Ca2PdAl3 (R-3m)

The starting structure is a calculated one from the Alexandria database (agm005686070).

The geometry is from r2SCAN (our DFT code, 500 eV cutoff) under symmetry constraints. Values from PBEsol (our DFT code) follow a separate relaxation.

Computing times, on virtual CPUs of a shared AMD EPYC server
Method | k-points | One run
r2SCAN (our DFT code) | 8×8×8 | 37 s on 1 CPU
PBEsol (our DFT code) | 8×8×8 | 22 s on 1 CPU
r2SCAN+SOC (our DFT code) | 8×8×8 | 65 s on 1 CPU
TM (VASP) | 8×8×8 | not given
HSE06 (our DFT code) | 7×7×7 | 44 s on 4 CPUs
One run is the wall time to compute the 6-atom cell from scratch, at fixed geometry with those k-points, plus any analysis of its bands, orbitals and charges, which differs between methods.

The plasma energy is the unscreened one, from the bands' slopes on the Fermi surface, which was sampled on a fine grid of its own, and not on the k-mesh. It is not the plasmon's energy, which is shifted by transitions between bands. Among metals that have been measured, Drude fits to optical data mostly come within 10% of such values for simple and noble metals. They are up to about 40% lower for transition metals and their compounds, and lower still for strongly correlated ones. The mean over directions is a root mean square. The resistivity is only the part that phonons cause in a perfect, ordered crystal, by the Boltzmann equation with harmonic phonons and no thermal expansion. In tests, half of 74 compounds measured 1.1 to 2 times r2SCAN's value, or 1.2 to 2.1 times PBEsol's, in part from their defects. A quarter measured more, carbides often several times as much, and a few about a third less than was computed. The mean over directions is the inverse of the mean conductivity, and is near a polycrystal's value.

Property | r2SCAN | PBEsol
Formation energy (eV/atom) | −0.568 | −0.544
Volume per atom (Å³) | 20.09 | 19.72
Resistivity from phonons at 300 K (mean over directions), in μΩ cm | 14.9 | 14.7
Drude plasma energy (mean over directions), in eV | 5.04 | 5.13

It has no band gap in r2SCAN. It has none in HSE06 either.

At 0 K, r2SCAN finds no imaginary vibration in a supercell of 48 atoms.

The crystal is trigonal (R-3m). Its primitive cell in extended XYZ format, in Å:
6
Lattice="2.778 1.6039 4.508 -2.778 1.6039 4.508 0 -3.2078 4.508" pbc="T T T"
Al 0 -1.604 2.254
Al 1.389 0.802 2.254
Al -1.389 0.802 2.254
Ca 0 0 5.061
Ca 0 0 8.463
Pd 0 0 0